Crystal record: CuAgHgGeS3Te (P1)

CuAgHgGeS3Te was modelled from Ag2HgGeS3Te (Cm) by replacing 50% of the Ag by Cu in an ordered pattern.

r2SCAN: meta-GGA DFT (our DFT code), gave the structure
HSE06: hybrid DFT (VASP), relaxed for itself
PBEsol: plane-wave DFT (our DFT code), relaxed for itself

Computing times, on virtual CPUs of a shared AMD EPYC server
Method | k-points | One run
r2SCAN (our DFT code) | 5×5×4 | 2.3 min on 1 CPU
PBEsol (our DFT code) | 5×5×4 | 84 s on 1 CPU
r2SCAN+D3(BJ) (our DFT code) | 5×5×4 | 84 s on 1 CPU
r2SCAN-L (VASP) | 5×5×4 | not given
HSE12s (our DFT code) | 3×3×3 | 1.8 min on 1 CPU
HSE06 (VASP) | 3×3×3 | not given
One run is the wall time to compute the 8-atom cell from scratch, at fixed geometry with those k-points, plus any analysis of its bands, orbitals and charges, which differs between methods. Semilocal runs correct the energies, forces and stresses of HSE12s (our DFT code) and HSE06 (VASP) for a coarse k-mesh, and a single run's time leaves them out.

Spin-orbit coupling is left out of the properties listed below, though the crystal holds Hg and Te. The formation energy's elemental references include the S8 molecule. The HSE06 k-mesh is coarse, which can put its gap about 0.05 eV off.

data_CuAgHgGeS3Te
_symmetry_space_group_name_H-M 'P1'
_symmetry_Int_Tables_number 1
_cell_length_a 5.746
_cell_length_b 5.858
_cell_length_c 6.828
_cell_angle_alpha 113.42
_cell_angle_beta 114.51
_cell_angle_gamma 90.93
loop_
_atom_site_label
_atom_site_fract_x
_atom_site_fract_y
_atom_site_fract_z
S1 0.8233 0.8504 0.7079
S2 0.6081 0.0655 0.2169
S3 0.1257 0.657 0.2186
Ge1 0.4996 0.9621 0.4586
Cu1 0.7737 0.7802 0.9967
Ag1 0.2089 0.2234 0.0059
Te1 0.4242 0.3571 0.7569
Hg1 0.9947 0.4851 0.4775

Band gap (eV): r2SCAN gives 0.19, HSE06 gives 0.86, PBEsol gives 0.00
Formation energy (eV/atom): r2SCAN gives −0.278, HSE06 gives −0.288, PBEsol gives −0.218
Volume per atom (Å³): r2SCAN gives 23.42, HSE06 gives 23.65, PBEsol gives 22.76
Bulk modulus (GPa): PBEsol gives 60
Harmonic-mean electron mass (m_e): HSE06 gives 0.121
Shear modulus (GPa): PBEsol gives 20

The r2SCAN gap is so narrow that the bands may be crossed or inverted.

At 0 K, r2SCAN finds no imaginary vibration at the zone centre.